Relaxed structures: ScNb2Mn3

Hydrostatic pressure was applied to ScNb2Mn3. The atoms and the lattice relaxed at each pressure.

ScNb2Mn3 (P4/mmm), spin-polarized, relaxed in r2SCAN (doubtful: the run may have ended in a false, metastable or unconverged electronic or spin state):
{"group": "P4/mmm", "cell": {"a": 3.107, "c": 9.435}, "sites": [["Mn", "1d", 0.5, 0.5, 0.5], ["Mn", "2h", 0.5, 0.5, 0.187], ["Nb", "2g", 0, 0, 0.3263], ["Sc", "1a", 0, 0, 0]]}

ScNb2Mn3 (P4/mmm), spin-polarized, relaxed in HSE06 (doubtful):
{"group": "P4/mmm", "cell": {"a": 3.1, "c": 9.884}, "sites": [["Mn", "1d", 0.5, 0.5, 0.5], ["Mn", "2h", 0.5, 0.5, 0.18], ["Nb", "2g", 0, 0, 0.3098], ["Sc", "1a", 0, 0, 0]]}

ScNb2Mn3 (P4/mmm), spin-polarized, relaxed in HSE12s (doubtful):
{"group": "P4/mmm", "cell": {"a": 3.11, "c": 10.009}, "sites": [["Mn", "1d", 0.5, 0.5, 0.5], ["Mn", "2h", 0.5, 0.5, 0.1776], ["Nb", "2g", 0, 0, 0.3069], ["Sc", "1a", 0, 0, 0]]}

ScNb2Mn3 (P4/mmm), at 2 GPa, spin-polarized, relaxed in r2SCAN (doubtful: the run may have ended in a false, metastable or unconverged electronic or spin state):
{"group": "P4/mmm", "cell": {"a": 3.092, "c": 9.386}, "sites": [["Mn", "1d", 0.5, 0.5, 0.5], ["Mn", "2h", 0.5, 0.5, 0.1864], ["Nb", "2g", 0, 0, 0.3267], ["Sc", "1a", 0, 0, 0]]}

ScNb2Mn3 (P4/mmm), at 2 GPa, spin-polarized, relaxed in PBEsol:
{"group": "P4/mmm", "cell": {"a": 3.036, "c": 9.21}, "sites": [["Mn", "1d", 0.5, 0.5, 0.5], ["Mn", "2h", 0.5, 0.5, 0.1837], ["Nb", "2g", 0, 0, 0.3333], ["Sc", "1a", 0, 0, 0]]}

ScNb2Mn3 (P4/mmm), at 2 GPa, spin-polarized, relaxed in HSE06 (doubtful):
{"group": "P4/mmm", "cell": {"a": 3.086, "c": 9.821}, "sites": [["Mn", "1d", 0.5, 0.5, 0.5], ["Mn", "2h", 0.5, 0.5, 0.1797], ["Nb", "2g", 0, 0, 0.3104], ["Sc", "1a", 0, 0, 0]]}

ScNb2Mn3 (P4/mmm), at 4 GPa, spin-polarized, relaxed in r2SCAN (doubtful: the cells may be in different spin or electronic states, so their differences needn't come from the stated change):
{"group": "P4/mmm", "cell": {"a": 3.213, "c": 9.552}, "sites": [["Mn", "1d", 0.5, 0.5, 0.5], ["Mn", "2h", 0.5, 0.5, 0.2018], ["Nb", "2g", 0, 0, 0.3369], ["Sc", "1a", 0, 0, 0]]}

ScNb2Mn3 (P4/mmm), at 4 GPa, spin-polarized, relaxed in PBEsol:
{"group": "P4/mmm", "cell": {"a": 3.025, "c": 9.173}, "sites": [["Mn", "1d", 0.5, 0.5, 0.5], ["Mn", "2h", 0.5, 0.5, 0.1829], ["Nb", "2g", 0, 0, 0.3332], ["Sc", "1a", 0, 0, 0]]}

ScNb2Mn3 (P4/mmm), at 4 GPa, spin-polarized, relaxed in HSE06 (doubtful: the cells may be in different spin or electronic states, so their differences needn't come from the stated change):
{"group": "P4/mmm", "cell": {"a": 3.319, "c": 9.568}, "sites": [["Mn", "1d", 0.5, 0.5, 0.5], ["Mn", "2h", 0.5, 0.5, 0.2006], ["Nb", "2g", 0, 0, 0.3332], ["Sc", "1a", 0, 0, 0]]}

ScNb2Mn3 (P4/mmm), at 8 GPa, spin-polarized, relaxed in r2SCAN (doubtful: the cells may be in different spin or electronic states, so their differences needn't come from the stated change):
{"group": "P4/mmm", "cell": {"a": 3.041, "c": 9.199}, "sites": [["Mn", "1d", 0.5, 0.5, 0.5], ["Mn", "2h", 0.5, 0.5, 0.1839], ["Nb", "2g", 0, 0, 0.3331], ["Sc", "1a", 0, 0, 0]]}

ScNb2Mn3 (P4/mmm), at 8 GPa, spin-polarized, relaxed in PBEsol:
{"group": "P4/mmm", "cell": {"a": 3.006, "c": 9.103}, "sites": [["Mn", "1d", 0.5, 0.5, 0.5], ["Mn", "2h", 0.5, 0.5, 0.1813], ["Nb", "2g", 0, 0, 0.3328], ["Sc", "1a", 0, 0, 0]]}

ScNb2Mn3 (P4/mmm), at 8 GPa, spin-polarized, relaxed in HSE06 (doubtful):
{"group": "P4/mmm", "cell": {"a": 3.281, "c": 9.45}, "sites": [["Mn", "1d", 0.5, 0.5, 0.5], ["Mn", "2h", 0.5, 0.5, 0.1988], ["Nb", "2g", 0, 0, 0.3331], ["Sc", "1a", 0, 0, 0]]}

ScNb2Mn3 (P4/mmm), at 8 GPa, spin-polarized, relaxed in HSE12s (doubtful):
{"group": "P4/mmm", "cell": {"a": 3.364, "c": 9.425}, "sites": [["Mn", "1d", 0.5, 0.5, 0.5], ["Mn", "2h", 0.5, 0.5, 0.1936], ["Nb", "2g", 0, 0, 0.3298], ["Sc", "1a", 0, 0, 0]]}
